Relaxed structures from a DFT study of interstitial W in HfO2 (P21/c)

They can include metastable forms and reference structures, such as a clean host or a free molecule. Learned potentials proposed many of the starting structures, and made any amorphous part.

A periodic cell (Hf24O48W, charge +5, atomic moments summing to 1 μB), relaxed in r2SCAN:
73
Lattice="5.9776 -5.1817 -5.2301 5.9776 5.1817 -5.2301 3.3847 0 10.4407" pbc="T T T"
O 8.464 0.865 -7.003
Hf 10.117 -0.212 -6.738
Hf 7.299 -2.834 -6.364
Hf 7.264 2.333 -6.34
O 9.01 -1.744 -6.017
O 10.887 1.235 -5.383
O 6.167 -1.4 -5.139
O 11.239 -1.283 -5.032
O 6.456 3.615 -4.683
O 8.012 -3.476 -4.457
O 8.103 1.665 -4.341
Hf 9.659 -2.385 -4.065
Hf 6.777 -0.006 -3.764
Hf 6.777 -4.814 -3.733
Hf 11.996 0.215 -3.739
O 8.528 -0.887 -3.391
W 7.383 2.778 -2.92
O 10.413 1.345 -2.766
O 5.515 1.535 -2.776
O 5.29 -3.807 -2.748
O 5.76 -1.278 -2.508
O 10.882 -1.326 -2.492
O 5.903 3.941 -2.349
O 7.673 -4.276 -1.89
O 2.521 0.875 -1.856
O 12.686 0.869 -1.881
O 7.662 1.064 -1.933
Hf 14.365 -0.155 -1.686
Hf 4.128 -0.298 -1.517
Hf 9.375 -0.208 -1.535
Hf 6.519 -2.791 -1.128
O 8.099 3.361 -1.105
O 3.051 -1.769 -0.76
O 8.166 -1.656 -0.823
Hf 6.183 2.344 -0.693
O 9.929 1.256 -0.129
O 4.746 1.141 -0.031
O 5.445 -1.271 0.073
O 10.504 -1.257 0.092
O 7.183 -3.453 0.753
O 12.242 1.675 0.76
O 7.183 1.691 0.87
Hf 4.066 -2.429 0.967
Hf 8.908 -2.365 1.06
Hf 8.946 2.733 1.118
Hf 11.099 0.172 1.51
Hf 6.017 0.144 1.609
O 7.733 4.305 1.659
O 2.608 -0.988 1.82
O 7.726 -0.896 1.812
O 12.878 -0.871 1.823
O 9.542 -3.859 2.454
O 4.416 1.321 2.531
O 9.559 1.319 2.482
O 4.912 -1.328 2.693
O 10.048 -1.35 2.706
O 10.008 3.829 2.786
O 6.747 0.852 3.431
Hf 8.448 -0.271 3.686
Hf 3.402 -0.136 3.729
Hf 5.533 -2.816 4.121
Hf 5.574 2.379 4.102
O 7.234 -1.746 4.408
O 7.411 3.44 4.384
O 9.105 -4.085 5.057
O 9.18 1.146 5.085
O 4.013 1.272 5.101
O 4.391 -1.271 5.326
O 6.291 1.677 5.987
Hf 7.923 -2.408 6.273
Hf 7.894 2.774 6.251
Hf 5.11 0.199 6.733
O 6.824 -0.902 7.033

A periodic cell (Hf24O48W, charge +3, atomic moments summing to 0.9 μB), relaxed in r2SCAN:
73
Lattice="5.9776 -5.1817 -5.2301 5.9776 5.1817 -5.2301 3.3847 0 10.4407" pbc="T T T"
O 8.459 0.889 -7.073
Hf 10.139 -0.184 -6.762
Hf 7.291 -2.8 -6.367
O 8.996 -1.707 -6.049
O 10.872 1.269 -5.395
O 6.158 -1.35 -5.153
O 11.234 -1.25 -5.063
O 6.466 3.65 -4.749
O 7.991 -3.411 -4.467
O 8.144 1.573 -4.476
Hf 9.685 -2.371 -4.104
Hf 6.804 0.066 -3.766
Hf 11.971 0.242 -3.763
Hf 6.803 -4.806 -3.721
O 8.526 -0.91 -3.393
W 7.385 2.778 -3.01
O 5.272 -3.757 -2.758
O 10.423 1.341 -2.783
O 5.466 1.514 -2.762
O 5.752 -1.256 -2.516
O 10.891 -1.312 -2.507
O 5.834 4.003 -2.397
O 7.641 -4.229 -1.874
O 2.501 0.896 -1.862
O 12.691 0.894 -1.889
O 7.667 1.026 -1.932
Hf 14.366 -0.142 -1.687
Hf 9.346 -0.195 -1.562
Hf 4.139 -0.255 -1.524
Hf 6.463 -2.755 -1.123
O 8.063 3.414 -1.083
O 3.035 -1.746 -0.818
O 8.138 -1.633 -0.816
Hf 6.218 2.381 -0.819
O 9.929 1.276 -0.152
O 4.735 1.18 -0.057
O 5.393 -1.251 0.08
O 10.486 -1.24 0.077
O 12.241 1.713 0.742
O 7.177 -3.435 0.751
O 7.155 1.712 0.845
Hf 3.927 -2.398 0.992
Hf 8.886 -2.339 1.045
Hf 8.902 2.761 1.073
Hf 11.092 0.206 1.485
Hf 5.978 0.179 1.567
O 2.622 -0.812 1.739
O 7.72 4.331 1.664
O 7.699 -0.871 1.797
O 12.844 -0.849 1.788
O 9.531 -3.831 2.441
O 4.409 1.349 2.516
O 9.532 1.347 2.452
O 4.893 -1.314 2.702
O 10.026 -1.319 2.69
O 9.999 3.855 2.757
O 6.728 0.874 3.416
Hf 8.43 -0.239 3.67
Hf 3.356 -0.14 3.691
Hf 5.524 -2.795 4.098
Hf 10.651 2.341 4.073
Hf 5.567 2.397 4.099
O 7.231 -1.723 4.386
O 7.4 3.467 4.383
O 9.104 -4.057 5.051
O 9.141 1.187 5.067
O 4.003 1.287 5.082
O 4.385 -1.249 5.312
O 6.29 1.718 5.989
Hf 7.935 -2.369 6.267
Hf 7.923 2.811 6.266
Hf 5.101 0.225 6.716
O 6.823 -0.86 7.004

A periodic cell (Hf24O48W, charge +1, atomic moments summing to 0.9 μB), relaxed in r2SCAN:
73
Lattice="5.9776 -5.1817 -5.2301 5.9776 5.1817 -5.2301 3.3847 0 10.4407" pbc="T T T"
O 8.459 0.894 -7.079
Hf 10.128 -0.214 -6.778
Hf 7.278 2.388 -6.354
Hf 7.273 -2.79 -6.316
O 9.004 -1.722 -6.028
O 10.824 1.195 -5.358
O 11.312 -1.283 -5.115
O 6.211 -1.243 -5.086
O 6.209 3.928 -5.132
O 8.062 -3.485 -4.454
O 8.061 1.69 -4.528
Hf 9.73 -2.351 -4.133
Hf 9.721 2.795 -4.137
Hf 6.873 0.281 -3.76
Hf 11.999 0.198 -3.715
O 8.582 -0.851 -3.433
O 10.469 1.344 -2.772
O 5.313 1.368 -2.784
O 5.282 -3.831 -2.747
O 10.914 -1.319 -2.514
O 5.736 3.909 -2.543
O 5.833 -1.304 -2.372
O 7.816 1.175 -2
O 7.599 -4.318 -1.86
O 2.456 0.918 -1.845
O 12.75 0.899 -1.849
Hf 4.097 -0.212 -1.573
Hf 9.401 -0.145 -1.588
Hf 14.435 -0.221 -1.543
Hf 6.387 -2.94 -1.095
Hf 6.416 2.538 -1.127
O 8.12 -1.692 -0.891
O 3.016 -1.713 -0.798
W 6.694 -0.097 -0.745
O 8.099 3.574 -0.722
O 10.024 1.286 -0.152
O 4.974 1.175 -0.137
O 10.42 -1.246 0.106
O 5.345 -1.37 0.229
O 7.278 1.511 0.649
O 7.218 -3.528 0.742
O 12.312 1.715 0.779
Hf 8.884 -2.372 1.097
Hf 8.894 2.793 1.065
Hf 0.882 0.216 1.494
Hf 11.102 0.224 1.493
Hf 5.92 0.181 1.712
O 2.57 -0.911 1.834
O 12.786 -0.882 1.794
O 7.674 4.215 1.848
O 7.662 -0.959 1.88
O 9.515 -3.836 2.471
O 9.532 1.328 2.463
O 4.378 1.377 2.532
O 10.026 -1.321 2.723
O 10.026 3.864 2.706
O 4.859 -1.325 2.806
O 6.778 0.943 3.435
Hf 3.321 -0.199 3.73
Hf 8.473 -0.21 3.697
Hf 5.598 -2.8 4.131
Hf 5.548 2.412 4.155
O 7.285 -1.691 4.439
O 7.25 3.509 4.439
O 9.108 -3.911 5.091
O 3.98 1.274 5.112
O 9.112 1.276 5.071
O 4.47 -1.256 5.36
O 6.295 1.728 6.017
Hf 8.013 -2.374 6.293
Hf 8.006 2.827 6.285
Hf 5.102 0.234 6.72
O 6.851 -0.863 7.005
